Ba3MoWO9 (R3c)

Ba3MoWO9 was modelled from Ba3W2O9 (R-3c) by replacing 50% of the W by Mo in an ordered pattern.

The geometry is from HSE06 (VASP, 520 eV cutoff) under symmetry constraints. Values from r2SCAN (VASP), the machine-learned potential PET-OMAD-S and PBEsol (Quantum ESPRESSO) follow a separate relaxation.

Computing times, on virtual CPUs of a shared AMD EPYC server
Method | k-points | One run
HSE06 (VASP) | 2×2×2 | not given
PBEsol (Quantum ESPRESSO) | 3×3×3 | 4.1 min on 8 CPUs
r2SCAN (VASP) | 3×3×3 | not given
PET-OMAD-S | n/a | under 1 s on 1 CPU
One run is the wall time to compute the 28-atom cell from scratch, at fixed geometry with those k-points, plus any analysis of its bands, orbitals and charges, which differs between methods. Semilocal runs correct the energies, forces and stresses of HSE06 (VASP) for a coarse k-mesh, and a single run's time leaves them out.

Spin-orbit coupling is left out of the properties listed below, though the crystal holds W. The HSE06 k-mesh is coarse, which can put its gap about 0.05 eV off.

The crystal is trigonal, R3c (No. 161, hexagonal axes), with a = 10.143 Å, c = 14.047 Å. Its sites are O 18b (0.1447, 0.1454, 0.2498), 18b (0.1605, 0.0015, 0.0914), 18b (0.0004, 0.1612, 0.4092); Ba 18b (0.3272, 0.0011, 0.2506); Mo 6a (0, 0, 0.1437); W 6a (0, 0, 0.3528). Mo has 6 O at 1.78 to 2.09 Å; W has 6 O at 1.82 to 2.06 Å.

At 0 K, PET-OMAD-S finds no imaginary vibration at the zone centre.

Property | Method and value
Band gap (eV) | HSE06 gives 4.58, r2SCAN gives 3.34, PBEsol gives 2.99
Formation energy (eV/atom) | HSE06 gives −2.676, r2SCAN gives −2.886, PBEsol gives −2.692
Volume per atom (Å³) | HSE06 gives 14.90, r2SCAN gives 14.83, PET-OMAD-S gives 14.50, PBEsol gives 14.50
Bulk modulus (GPa) | PET-OMAD-S gives 75
Harmonic-mean electron mass (m_e) | r2SCAN gives 3.715
Harmonic-mean hole mass (m_e) | r2SCAN gives 4.67

In HSE06 the gap is indirect; the valence edge is mainly O p.